Relaxed structures: GaAlAsSb

One point defect at a time was put into GaAlAsSb: Al vacancy (site 2 of 4); Al-on-As antisite (site 1 of 4); As-on-Sb antisite (site 3 of 4). The perfect cell has 32 atoms. Its lattice was held, and the atoms relaxed.

GaAlAsSb (Pm), relaxed in PBEsol (VASP):
{"group": "Pm", "cell": {"a": 7.228, "b": 4.184, "c": 13.845, "beta": 100.18}, "sites": [["Al", "1a", 0.5044, 0, 0.5177], ["Al", "1b", 0.2665, 0.5, 0.2438], ["Al", "1b", 0.4972, 0.5, 0.9972], ["Al", "1b", 0.7383, 0.5, 0.7563], ["As", "1a", 0.3154, 0, 0.939], ["As", "1a", 0.5664, 0, 0.6984], ["As", "1b", 0.562, 0.5, 0.1791], ["As", "1b", 0.8072, 0.5, 0.9365], ["Ga", "1a", 0.2642, 0, 0.7579], ["Ga", "1a", 0.7327, 0, 0.2413], ["Ga", "1a", 0.9954, 0, 0.9881], ["Ga", "1b", 0.0015, 0.5, 0.4982], ["Sb", "1a", 0.0592, 0, 0.181], ["Sb", "1a", 0.8049, 0, 0.4352], ["Sb", "1b", 0.0638, 0.5, 0.6914], ["Sb", "1b", 0.3208, 0.5, 0.4388]]}

A neutral Al vacancy (site 2 of 4) in GaAlAsSb (Pm), 32-atom cell, relaxed in PBEsol (VASP):
31
Lattice="-7.2284 4.1844 0.0099 -7.2284 -4.1844 0.0099 4.8002 0 13.6204" pbc="T T T"
As -3.601 -2.1 2.457
Sb -7.236 0 2.549
Sb 0.003 0 2.461
As -3.601 2.1 2.457
Ga -2.512 0 3.284
Al -5.877 -2.107 3.421
Ga -9.753 0 3.382
Al -5.877 2.107 3.421
Sb -2.463 0 5.938
Sb -10.004 0 6.034
Sb -5.797 -2.405 6.094
Sb -5.797 2.405 6.094
Ga -8.373 -2.046 6.757
Ga -8.373 2.046 6.757
Al -4.913 0 6.998
As 2.373 0 9.264
Sb -1.25 -2.072 9.393
Sb -1.25 2.072 9.393
As -4.819 0 9.484
Al -3.793 -2.165 10.262
Ga -7.137 0 10.324
Ga 0.175 0 10.318
Al -3.793 2.165 10.262
As -3.673 -2.093 12.747
As -3.673 2.093 12.747
As -7.232 0 12.795
As -0.017 0 12.796
Ga -9.67 0 13.461
Ga -2.448 0 13.498
Al 1.173 -2.089 13.591
Al 1.173 2.089 13.591

A neutral Al-on-As antisite (site 1 of 4) in GaAlAsSb (Pm), 32-atom cell, spin-polarized, relaxed in PBEsol (VASP):
32
Lattice="-7.2284 4.1844 0.0099 -7.2284 -4.1844 0.0099 4.8002 0 13.6204" pbc="T T T"
Sb -7.235 0.012 2.436
Sb -0.007 -0.012 2.427
As -3.602 -2.092 2.458
As -3.61 2.092 2.469
Al -5.906 -2.092 3.319
Ga -9.733 0.002 3.296
Ga -2.505 -0.002 3.286
Al -5.9 2.092 3.351
Sb -9.699 -0.005 5.943
Sb -2.47 0.005 5.933
Sb -5.983 -2.092 5.98
Sb -6.009 2.092 5.988
Ga -8.427 -2.092 6.821
Ga -1.223 -2.092 6.82
Al -4.848 0.008 7.05
Al 2.38 -0.008 7.04
Sb -1.219 2.092 9.439
Sb -1.239 -2.092 9.455
As -4.854 0.027 9.505
As 2.375 -0.027 9.495
Al -3.785 -2.092 10.241
Al -3.727 2.092 10.332
Ga -7.164 0 10.362
Ga 0.064 0 10.352
Al -3.608 -2.092 12.822
As -7.196 -0.002 12.823
As 0.032 0.002 12.813
As -3.637 2.092 12.784
Ga -9.628 -0.014 13.419
Ga -2.4 0.014 13.41
Al -6.023 2.092 13.607
Al 1.14 2.092 13.606

A neutral As-on-Sb antisite (site 3 of 4) in GaAlAsSb (Pm), 32-atom cell, relaxed in PBEsol (VASP):
32
Lattice="-7.2284 4.1844 0.0099 -7.2284 -4.1844 0.0099 4.8002 0 13.6204" pbc="T T T"
As -3.6 2.092 2.443
As -3.602 -2.092 2.451
Sb -7.237 0.001 2.472
Sb -0.008 -0.001 2.462
Al -5.905 -2.092 3.348
Ga -9.739 -0.011 3.315
Ga -2.511 0.011 3.305
Al -5.892 2.092 3.333
Sb -6.019 -2.092 6.019
Sb -9.684 -0.021 5.973
Sb -2.455 0.021 5.963
Sb -5.97 2.092 5.99
Ga -8.429 2.092 6.79
Al 2.39 0.01 7.049
Ga -1.212 2.092 6.961
Al -4.839 -0.01 7.059
Sb -1.224 -2.092 9.41
As -4.833 0.005 9.519
As 2.395 -0.005 9.509
As -1.212 2.092 9.459
Al -3.734 -2.092 10.293
Ga -7.207 -0.067 10.296
Ga 0.021 0.067 10.286
Al -3.624 2.092 10.267
As -3.648 2.092 12.733
As -3.665 -2.092 12.753
As -7.234 -0.013 12.777
As -0.005 0.013 12.767
Ga -9.659 0 13.473
Ga -2.431 0 13.463
Al -6.052 -2.092 13.591
Al -6.051 2.092 13.566
